Cubic Ba2FeInO6 from first principles

This crystal was modelled from Ba2RuInO6 (Fm-3m) by replacing Ru by Fe.

Method
We optimised the atoms and lattice with plane-wave r2SCAN in our DFT code, keeping the symmetry. We then ran PBEsol+U (VASP; U = 4 eV on Fe d) on the result. For comparison we relaxed it with PBEsol (our DFT code) and the machine-learned potential MACE-MPA-0.

Computing times, on virtual CPUs of a shared AMD EPYC server
Method | k-points | One run
r2SCAN (our DFT code) | 7×7×7 | 49 s on 1 CPU
PBEsol (our DFT code) | 7×7×7 | 22 s on 1 CPU
PBEsol+U (VASP) | 7×7×7 | not given
TASK (VASP) | 7×7×7 | not given
r2SCAN (our DFT code, second run) | 7×7×7 | 34 s on 1 CPU
HSE06 (our DFT code) | 7×7×7 | 51 s on 8 CPUs
HSEsol (our DFT code) | 7×7×7 | 68 s on 8 CPUs
MACE-MPA-0 | n/a | under 1 s on 1 CPU
PBEsol+DMFT (w2dynamics) | 12×12×12 | not given
One run is the wall time to compute the 10-atom cell from scratch, at fixed geometry with those k-points, plus any analysis of its bands, orbitals and charges, which differs between methods. DMFT's k-points and times are for primitive cells, which can have fewer atoms, and one run covers its bands and all the iterations of its loop.

r2SCAN tends to overstate a metal's moments. r2SCAN often misses the gap of magnetic compounds like this one. The density of states is a broadened average over interpolated bands, and can be 20% or more from the value at the Fermi level itself. Bulk Ba2FeInO6 was computed with parallel spins. At its relaxed geometry under PBEsol, the lower of two antiparallel starts ends about 20 meV per magnetic atom lower, so the moment, gap and stability given are not the ground state's.

Structure
The crystal is cubic, Fm-3m (No. 225), with a = 8.070 Å. Its sites are O 24e (0, 0, 0.267); Fe 4b (0, 0, 1/2); In 4a (0, 0, 0); Ba 8c (1/4, 1/4, 1/4).

Stability
At 0 K, r2SCAN finds no imaginary vibration at the zone centre.

Properties
Property | r2SCAN | PBEsol | PBEsol+U | MACE-MPA-0
Formation energy (eV/atom) | −2.194 | −2.034 | n/a | n/a
Spin moment per atom (μB) | 0.31 | 0.30 | 0.34 | n/a
Volume per atom (Å³) | 13.14 | 12.90 | n/a | 14.12
Bulk modulus (GPa) | n/a | 149 | n/a | 111
Density of states at E_F (states/eV per atom) | 0.14 | 0.13 | 0.37 | n/a
Shear modulus (GPa) | n/a | 82 | n/a | 56
Debye temperature from elasticity (K) | n/a | 486 | n/a | 408

It has no band gap in r2SCAN, and the states at the Fermi level are mainly O p. Dynamical mean-field theory (PBEsol+DMFT in w2dynamics; U = 7.2 eV and J = 0.82 eV on Fe d; a static U of 8 eV on O p) describes the paramagnet at 600 K. Such results depend on U and J, and a gap is typically 0.6 eV off. The paramagnet is an insulator, whose states are 10% Fe d just below the gap and 76% just above. It has a gap of about 1.4 eV and unscreened d moments of up to 3.0 μB.